Relaxed structures: OCl2

In OCl2, every Cl atom was replaced by F, Br or I. Each began in the structure of OCl2, and the atoms and the lattice relaxed within its symmetry.

OCl2 (I41/amd), relaxed in r2SCAN+D3(BJ) (our DFT code):
{"group": "I4_1/amd", "origin": 2, "cell": {"a": 7.595, "c": 8.996}, "sites": [["Cl", "16h", 0, 0.0615, 0.1959], ["O", "8e", 0, 0.25, 0.0904]]}

OCl2 (I41/amd), relaxed in rVV10 (our DFT code):
{"group": "I4_1/amd", "origin": 2, "cell": {"a": 7.478, "c": 8.881}, "sites": [["Cl", "16h", 0, 0.0525, 0.2043], ["O", "8e", 0, 0.25, 0.0948]]}

OCl2 (I41/amd), relaxed in HSE06+D3(BJ) (our DFT code):
{"group": "I4_1/amd", "origin": 2, "cell": {"a": 7.709, "c": 9.485}, "sites": [["Cl", "16h", 0, 0.0679, 0.1956], ["O", "8e", 0, 0.25, 0.0969]]}

OCl2 (I41/amd), relaxed in LDA (CP2K):
{"group": "I4_1/amd", "origin": 2, "cell": {"a": 7.133, "c": 8.413}, "sites": [["Cl", "16h", 0, 0.0429, 0.2102], ["O", "8e", 0, 0.25, 0.0977]]}

OF2 (I41/amd), relaxed in r2SCAN+D3(BJ) (our DFT code) (doubtful: two programs disagree under rVV10):
{"group": "I4_1/amd", "origin": 2, "cell": {"a": 7.177, "c": 7.678}, "sites": [["F", "16h", 0, 0.096, 0.1834], ["O", "8e", 0, 0.25, 0.071]]}

OF2 (I41/amd), relaxed in rVV10 (our DFT code) (doubtful: two programs disagree under rVV10):
{"group": "I4_1/amd", "origin": 2, "cell": {"a": 6.997, "c": 7.699}, "sites": [["F", "16h", 0, 0.0869, 0.1907], ["O", "8e", 0, 0.25, 0.0766]]}

OF2 (I41/amd), relaxed in HSE06+D3(BJ) (our DFT code):
{"group": "I4_1/amd", "origin": 2, "cell": {"a": 7.507, "c": 8.303}, "sites": [["F", "16h", 0, 0.1053, 0.1828], ["O", "8e", 0, 0.25, 0.0802]]}

OBr2 (I41/amd), relaxed in r2SCAN+D3(BJ) (our DFT code) (doubtful: two programs disagree under rVV10):
{"group": "I4_1/amd", "origin": 2, "cell": {"a": 7.884, "c": 9.207}, "sites": [["Br", "16h", 0, 0.0488, 0.2021], ["O", "8e", 0, 0.25, 0.0921]]}

OBr2 (I41/amd), relaxed in rVV10 (our DFT code) (doubtful: two programs disagree under rVV10):
{"group": "I4_1/amd", "origin": 2, "cell": {"a": 7.791, "c": 9.028}, "sites": [["Br", "16h", 0, 0.0352, 0.2155], ["O", "8e", 0, 0.25, 0.1009]]}

OBr2 (I41/amd), relaxed in HSE06+D3(BJ) (our DFT code):
{"group": "I4_1/amd", "origin": 2, "cell": {"a": 7.904, "c": 9.476}, "sites": [["Br", "16h", 0, 0.0539, 0.2012], ["O", "8e", 0, 0.25, 0.0958]]}

OI2 (I41/amd), relaxed in r2SCAN+D3(BJ) (our DFT code):
{"group": "I4_1/amd", "origin": 2, "cell": {"a": 8.481, "c": 9.349}, "sites": [["I", "16h", 0, 0.0364, 0.2119], ["O", "8e", 0, 0.25, 0.1024]]}

OI2 (I41/amd), relaxed in rVV10 (our DFT code):
{"group": "I4_1/amd", "origin": 2, "cell": {"a": 8.421, "c": 9.046}, "sites": [["I", "16h", 0, 0.0162, 0.2355], ["O", "8e", 0, 0.25, 0.1182]]}

OI2 (I41/amd), relaxed in HSE06+D3(BJ) (our DFT code):
{"group": "I4_1/amd", "origin": 2, "cell": {"a": 8.395, "c": 9.48}, "sites": [["I", "16h", 0, 0.0412, 0.2069], ["O", "8e", 0, 0.25, 0.0985]]}
